Relaxed structures: ZnS

The amount of B in ZnS was varied, by putting it in place of one Zn atom (site 3 of 5) in cells of 30 and 10 atoms. In each cell the atoms and the lattice relaxed.

B substituting for Zn (site 3 of 5) in ZnS (R3m), 6.67% B, relaxed in r2SCAN (VASP):
30
Lattice="-5.6945 -3.2877 0.0032 0.003 -6.5806 0.0016 1.8917 1.0921 15.3079" pbc="T T T"
S 0.002 -2.193 0.739
S -3.79 -8.768 0.769
S -1.891 -5.483 0.767
Zn -3.782 -8.756 3.103
Zn -1.877 -5.482 3.102
Zn 0.004 -2.192 3.074
S -3.788 -6.552 3.892
S -1.901 -3.292 3.89
S 0.027 -0.009 3.889
Zn -3.798 -6.574 6.221
Zn -1.905 -3.294 6.219
Zn 0.003 -0.006 6.218
S -0.001 -4.389 6.928
S -1.902 -1.097 6.928
S -3.797 -4.386 7.176
B -3.796 -4.385 9.156
Zn -1.906 -7.679 9.274
Zn -0.006 -4.395 9.272
S -3.801 -6.254 9.805
S -2.186 -3.456 9.804
S 0.278 -0.168 9.802
Zn -3.813 -6.531 12.161
Zn -1.967 -3.33 12.162
Zn 0.032 -0.04 12.158
S -3.809 -8.739 12.943
S -1.875 -5.513 12.941
S -0.051 -2.224 12.94
Zn -3.798 -8.767 15.281
Zn -1.894 -5.49 15.279
Zn -0.013 -2.201 15.279

B substituting for Zn (site 3 of 5) in ZnS (R3m), 6.67% B, relaxed in PBEsol (VASP):
30
Lattice="-5.6635 -3.2698 0.0002 -0.0005 -6.5387 0.0001 1.8872 1.0896 15.2444" pbc="T T T"
S -0.003 -2.181 0.737
S -3.776 -8.715 0.762
S -1.885 -5.451 0.762
Zn -3.777 -8.705 3.083
Zn -1.877 -5.457 3.083
Zn -0.013 -2.187 3.064
S -3.779 -6.515 3.875
S -1.906 -3.28 3.874
S 0.019 -0.015 3.874
Zn -3.779 -6.529 6.187
Zn -1.898 -3.275 6.187
Zn 0.007 -0.008 6.187
S -1.891 -7.629 6.899
S -0.002 -4.361 6.899
S -3.777 -4.36 7.151
B -3.775 -4.359 9.119
Zn 0 -4.359 9.226
Zn -1.887 -1.09 9.226
S -3.776 -6.216 9.765
S -2.167 -3.431 9.763
S 0.28 -0.161 9.764
Zn -3.775 -6.48 12.111
Zn -1.937 -3.298 12.109
Zn 0.052 -0.029 12.11
S -3.775 -8.675 12.885
S -1.85 -5.469 12.885
S -0.037 -2.201 12.885
Zn -3.775 -8.711 15.211
Zn -1.881 -5.452 15.211
Zn -0.01 -2.185 15.211

B substituting for Zn (site 3 of 5) in ZnS (R3m), 20% B, spin-polarized, relaxed in r2SCAN (VASP):
10
Lattice="3.7578 0 0 -1.8789 -3.2543 0 0 2.1696 -14.92" pbc="T T T"
S 0 0 -14.174
Zn 0 0 -11.86
S 1.879 -1.085 -11.023
Zn 1.879 -1.085 -8.709
S 1.879 1.085 -7.904
B 0 -2.17 -5.975
S 1.879 -1.085 -5.532
Zn 1.879 -1.085 -3.215
S 0 0 -2.395
Zn 0 0 -0.084

B substituting for Zn (site 3 of 5) in ZnS (R3m), 20% B, spin-polarized, relaxed in PBEsol (VASP):
10
Lattice="3.7246 0 0 -1.8623 -3.2256 0 0 2.1504 -14.8756" pbc="T T T"
S 0 0 -14.129
Zn 0 0 -11.827
S 1.862 -1.075 -10.987
Zn 1.862 -1.075 -8.687
S 1.862 1.075 -7.872
B 0 -2.15 -5.955
S 1.862 -1.075 -5.517
Zn 1.862 -1.075 -3.21
S 0 0 -2.387
Zn 0 0 -0.088
